Relaxed structures: WReSe4

Hydrostatic pressure was applied to WReSe4. The atoms and the lattice relaxed at each pressure.

WReSe4 (P-6m2), at 1 GPa, relaxed in PBE+D3(BJ) (VASP) (doubtful):
{"group": "P-6m2", "cell": {"a": 3.252, "c": 12.579}, "sites": [["Re", "1d", "1/3", "2/3", 0.5], ["Se", "2g", 0, 0, 0.3659], ["Se", "2h", "1/3", "2/3", 0.135], ["W", "1a", 0, 0, 0]]}

WReSe4 (P-6m2), at 3 GPa, relaxed in PBE+D3(BJ) (VASP):
{"group": "P-6m2", "cell": {"a": 3.225, "c": 12.412}, "sites": [["Re", "1d", "1/3", "2/3", 0.5], ["Se", "2g", 0, 0, 0.3632], ["Se", "2h", "1/3", "2/3", 0.1373], ["W", "1a", 0, 0, 0]]}
